Relaxed structures: MgCd3STe3

One point defect at a time was put into MgCd3STe3: Mg vacancy; Cd vacancy (next to 1 S and 3 Te); Te vacancy (next to 1 Cd and 3 Mg). The perfect cell has 32 atoms. Its lattice was held, and the atoms relaxed.

MgCd3STe3 (R3m), relaxed in vdW-DF3-opt2 (Quantum ESPRESSO):
{"group": "R3m", "cell": {"a": 4.488, "c": 43.974}, "sites": [["Cd", "3a", 0, 0, 0.2445], ["Cd", "3a", 0, 0, 0.5057], ["Cd", "3a", 0, 0, 0.751], ["Mg", "3a", 0, 0, 0.9985], ["S", "3a", 0, 0, 0.1867], ["Te", "3a", 0, 0, 0.4414], ["Te", "3a", 0, 0, 0.687], ["Te", "3a", 0, 0, 0.9352]]}

MgCd3STe3 (R3m), relaxed in r2SCAN+D3(BJ) (our DFT code):
{"group": "R3m", "cell": {"a": 4.473, "c": 43.87}, "sites": [["Cd", "3a", 0, 0, 0.2443], ["Cd", "3a", 0, 0, 0.5059], ["Cd", "3a", 0, 0, 0.751], ["Mg", "3a", 0, 0, 0.9984], ["S", "3a", 0, 0, 0.1867], ["Te", "3a", 0, 0, 0.4416], ["Te", "3a", 0, 0, 0.6869], ["Te", "3a", 0, 0, 0.9352]]}

MgCd3STe3 (R3m), relaxed in LDA (CP2K):
{"group": "R3m", "cell": {"a": 4.44, "c": 43.543}, "sites": [["Cd", "3a", 0, 0, 0.2485], ["Cd", "3a", 0, 0, 0.4942], ["Cd", "3a", 0, 0, 0.7558], ["Mg", "3a", 0, 0, 0.0017], ["S", "3a", 0, 0, 0.8135], ["Te", "3a", 0, 0, 0.0654], ["Te", "3a", 0, 0, 0.3125], ["Te", "3a", 0, 0, 0.5584]]}

A neutral Mg vacancy in MgCd3STe3 (R3m), 32-atom cell, relaxed in r2SCAN (our DFT code):
{"group": "R3m", "cell": {"a": 9.001, "c": 44.124}, "sites": [["Cd", "3a", 0, 0, 0.2489], ["Cd", "3a", 0, 0, 0.4937], ["Cd", "3a", 0, 0, 0.7546], ["Cd", "9b", 0.0007, 0.5003, 0.4942], ["Cd", "9b", 0.0007, 0.5003, 0.2517], ["Cd", "9b", 0.0173, 0.5087, 0.7551], ["Mg", "9b", 0.1686, 0.3372, 0.3341], ["S", "3a", 0, 0, 0.8126], ["S", "9b", 0.0008, 0.5004, 0.8129], ["Te", "3a", 0, 0, 0.0584], ["Te", "3a", 0, 0, 0.3129], ["Te", "3a", 0, 0, 0.559], ["Te", "9b", 0.0026, 0.5013, 0.5587], ["Te", "9b", 0.0036, 0.5018, 0.0648], ["Te", "9b", 0.1756, 0.3511, 0.6478]]}

A neutral Mg vacancy in MgCd3STe3 (R3m), 32-atom cell, relaxed in PBEsol (our DFT code):
{"group": "R3m", "cell": {"a": 8.919, "c": 43.789}, "sites": [["Cd", "3a", 0, 0, 0.2455], ["Cd", "3a", 0, 0, 0.5057], ["Cd", "3a", 0, 0, 0.7513], ["Cd", "9b", 0.0004, 0.5002, 0.7476], ["Cd", "9b", 0.1671, 0.3342, 0.8392], ["Cd", "9b", 0.1754, 0.3508, 0.5782], ["Mg", "9b", 0.0084, 0.5042, 0.0001], ["S", "3a", 0, 0, 0.1876], ["S", "9b", 0.1669, 0.3338, 0.5204], ["Te", "3a", 0, 0, 0.4402], ["Te", "3a", 0, 0, 0.6876], ["Te", "3a", 0, 0, 0.9422], ["Te", "9b", 0.0325, 0.5162, 0.6849], ["Te", "9b", 0.1684, 0.3368, 0.7747], ["Te", "9b", 0.1688, 0.3375, 0.2688]]}

A neutral Mg vacancy in MgCd3STe3 (R3m), 32-atom cell, relaxed in r2SCAN+D3(BJ) (our DFT code):
{"group": "R3m", "cell": {"a": 8.946, "c": 43.87}, "sites": [["Cd", "3a", 0, 0, 0.2489], ["Cd", "3a", 0, 0, 0.4937], ["Cd", "3a", 0, 0, 0.7544], ["Cd", "9b", 0.0005, 0.5003, 0.2522], ["Cd", "9b", 0.0009, 0.5005, 0.4941], ["Cd", "9b", 0.0185, 0.5093, 0.755], ["Mg", "9b", 0.1692, 0.3384, 0.3339], ["S", "3a", 0, 0, 0.8125], ["S", "9b", 0.0009, 0.5004, 0.8129], ["Te", "3a", 0, 0, 0.0575], ["Te", "3a", 0, 0, 0.3129], ["Te", "3a", 0, 0, 0.5591], ["Te", "9b", 0.0032, 0.5016, 0.5586], ["Te", "9b", 0.0043, 0.5021, 0.0647], ["Te", "9b", 0.178, 0.3561, 0.6484]]}

A neutral Cd vacancy (next to 1 S and 3 Te) in MgCd3STe3 (R3m), 32-atom cell, spin-polarized, relaxed in r2SCAN (our DFT code):
{"group": "R3m", "cell": {"a": 9.001, "c": 44.124}, "sites": [["Cd", "3a", 0, 0, 0.7504], ["Cd", "3a", 0, 0, 0.9928], ["Cd", "9b", 0.0145, 0.5073, 0.992], ["Cd", "9b", 0.1675, 0.3351, 0.0826], ["Cd", "9b", 0.1713, 0.3425, 0.5882], ["Mg", "3a", 0, 0, 0.5018], ["Mg", "9b", 0.1672, 0.3344, 0.8368], ["S", "3a", 0, 0, 0.3108], ["S", "9b", 0.1668, 0.3336, 0.646], ["Te", "3a", 0, 0, 0.0582], ["Te", "3a", 0, 0, 0.5653], ["Te", "3a", 0, 0, 0.8144], ["Te", "9b", 0.001, 0.5005, 0.8133], ["Te", "9b", 0.1677, 0.3354, 0.3913], ["Te", "9b", 0.1797, 0.3594, 0.9001]]}

A neutral Cd vacancy (next to 1 S and 3 Te) in MgCd3STe3 (R3m), 32-atom cell, spin-polarized, relaxed in PBEsol (our DFT code):
{"group": "R3m", "cell": {"a": 8.919, "c": 43.789}, "sites": [["Cd", "3a", 0, 0, 0.0074], ["Cd", "3a", 0, 0, 0.2496], ["Cd", "9b", 0.0016, 0.5008, 0.2511], ["Cd", "9b", 0.0112, 0.5056, 0.7453], ["Cd", "9b", 0.1741, 0.3482, 0.3414], ["Mg", "3a", 0, 0, 0.4983], ["Mg", "9b", 0.0015, 0.5007, 0.4957], ["S", "3a", 0, 0, 0.6903], ["S", "9b", 0.0002, 0.5001, 0.6874], ["Te", "3a", 0, 0, 0.1856], ["Te", "3a", 0, 0, 0.4345], ["Te", "3a", 0, 0, 0.9421], ["Te", "9b", 0.0024, 0.5012, 0.9423], ["Te", "9b", 0.0348, 0.5174, 0.4323], ["Te", "9b", 0.1677, 0.3354, 0.5205]]}

A neutral Cd vacancy (next to 1 S and 3 Te) in MgCd3STe3 (R3m), 32-atom cell, spin-polarized, relaxed in r2SCAN+D3(BJ) (our DFT code):
{"group": "R3m", "cell": {"a": 8.946, "c": 43.87}, "sites": [["Cd", "3a", 0, 0, 0.7508], ["Cd", "3a", 0, 0, 0.9927], ["Cd", "9b", 0.0144, 0.5072, 0.9916], ["Cd", "9b", 0.1677, 0.3354, 0.0825], ["Cd", "9b", 0.1719, 0.3439, 0.588], ["Mg", "3a", 0, 0, 0.5017], ["Mg", "9b", 0.1676, 0.3352, 0.8373], ["S", "3a", 0, 0, 0.3101], ["S", "9b", 0.1667, 0.3334, 0.646], ["Te", "3a", 0, 0, 0.0581], ["Te", "3a", 0, 0, 0.5653], ["Te", "3a", 0, 0, 0.8149], ["Te", "9b", 0.0013, 0.5007, 0.8133], ["Te", "9b", 0.168, 0.3359, 0.391], ["Te", "9b", 0.1824, 0.3648, 0.9005]]}

A neutral Te vacancy (next to 1 Cd and 3 Mg) in MgCd3STe3 (R3m), 32-atom cell, relaxed in r2SCAN (our DFT code):
{"group": "R3m", "cell": {"a": 9.001, "c": 44.124}, "sites": [["Cd", "3a", 0, 0, 0.2757], ["Cd", "3a", 0, 0, 0.4949], ["Cd", "3a", 0, 0, 0.7548], ["Cd", "9b", 0.1671, 0.3341, 0.0887], ["Cd", "9b", 0.1682, 0.3364, 0.8299], ["Cd", "9b", 0.1735, 0.347, 0.5775], ["Mg", "3a", 0, 0, 0.0014], ["Mg", "9b", 0.1685, 0.337, 0.332], ["S", "3a", 0, 0, 0.813], ["S", "9b", 0.1669, 0.3338, 0.1461], ["Te", "3a", 0, 0, 0.0645], ["Te", "3a", 0, 0, 0.5586], ["Te", "9b", 0.0031, 0.5016, 0.0623], ["Te", "9b", 0.1687, 0.3374, 0.6438], ["Te", "9b", 0.1824, 0.3648, 0.8946]]}

A neutral Te vacancy (next to 1 Cd and 3 Mg) in MgCd3STe3 (R3m), 32-atom cell, relaxed in PBEsol (our DFT code):
{"group": "R3m", "cell": {"a": 8.919, "c": 43.789}, "sites": [["Cd", "3a", 0, 0, 0.2454], ["Cd", "3a", 0, 0, 0.5049], ["Cd", "3a", 0, 0, 0.726], ["Cd", "9b", 0.0019, 0.5009, 0.2444], ["Cd", "9b", 0.0033, 0.5016, 0.5035], ["Cd", "9b", 0.0134, 0.5067, 0.7554], ["Mg", "3a", 0, 0, 0.9982], ["Mg", "9b", 0.1695, 0.3389, 0.3353], ["S", "3a", 0, 0, 0.1869], ["S", "9b", 0.0007, 0.5004, 0.187], ["Te", "3a", 0, 0, 0.4411], ["Te", "3a", 0, 0, 0.9348], ["Te", "9b", 0.0037, 0.5019, 0.6898], ["Te", "9b", 0.0327, 0.5163, 0.4386], ["Te", "9b", 0.1684, 0.3368, 0.271]]}

A neutral Te vacancy (next to 1 Cd and 3 Mg) in MgCd3STe3 (R3m), 32-atom cell, relaxed in vdW-DF3-opt2 (Quantum ESPRESSO):
{"group": "R3m", "cell": {"a": 8.975, "c": 43.974}, "sites": [["Cd", "3a", 0, 0, 0.2781], ["Cd", "3a", 0, 0, 0.495], ["Cd", "3a", 0, 0, 0.7548], ["Cd", "9b", 0.1669, 0.3339, 0.0887], ["Cd", "9b", 0.1683, 0.3365, 0.83], ["Cd", "9b", 0.1745, 0.3491, 0.5767], ["Mg", "3a", 0, 0, 0.0014], ["Mg", "9b", 0.1697, 0.3393, 0.332], ["S", "3a", 0, 0, 0.8132], ["S", "9b", 0.167, 0.3339, 0.1462], ["Te", "3a", 0, 0, 0.0645], ["Te", "3a", 0, 0, 0.5588], ["Te", "9b", 0.0032, 0.5016, 0.0623], ["Te", "9b", 0.1692, 0.3384, 0.6432], ["Te", "9b", 0.1846, 0.3693, 0.8948]]}

A neutral Te vacancy (next to 1 Cd and 3 Mg) in MgCd3STe3 (R3m), 32-atom cell, relaxed in r2SCAN+D3(BJ) (our DFT code):
{"group": "R3m", "cell": {"a": 8.946, "c": 43.87}, "sites": [["Cd", "3a", 0, 0, 0.2755], ["Cd", "3a", 0, 0, 0.495], ["Cd", "3a", 0, 0, 0.7546], ["Cd", "9b", 0.1674, 0.3348, 0.0887], ["Cd", "9b", 0.1683, 0.3365, 0.8299], ["Cd", "9b", 0.1736, 0.3473, 0.5778], ["Mg", "3a", 0, 0, 0.0015], ["Mg", "9b", 0.0024, 0.5012, 0.9981], ["S", "3a", 0, 0, 0.8131], ["S", "9b", 0.1669, 0.3339, 0.1462], ["Te", "3a", 0, 0, 0.0646], ["Te", "3a", 0, 0, 0.5588], ["Te", "9b", 0.0034, 0.5017, 0.062], ["Te", "9b", 0.1685, 0.337, 0.6439], ["Te", "9b", 0.1831, 0.3662, 0.8948]]}

A neutral Te vacancy (next to 1 Cd and 3 Mg) in MgCd3STe3 (R3m), 32-atom cell, relaxed in LDA (CP2K):
{"group": "R3m", "cell": {"a": 8.88, "c": 43.543}, "sites": [["Cd", "3a", 0, 0, 0.2454], ["Cd", "3a", 0, 0, 0.5047], ["Cd", "3a", 0, 0, 0.7253], ["Cd", "9b", 0.0021, 0.501, 0.2445], ["Cd", "9b", 0.0036, 0.5018, 0.5035], ["Cd", "9b", 0.0137, 0.5069, 0.7557], ["Mg", "3a", 0, 0, 0.9983], ["Mg", "9b", 0.1705, 0.341, 0.3357], ["S", "3a", 0, 0, 0.1867], ["S", "9b", 0.0007, 0.5004, 0.1868], ["Te", "3a", 0, 0, 0.441], ["Te", "3a", 0, 0, 0.9347], ["Te", "9b", 0.0042, 0.5021, 0.69], ["Te", "9b", 0.0336, 0.5168, 0.4385], ["Te", "9b", 0.1683, 0.3366, 0.2709]]}
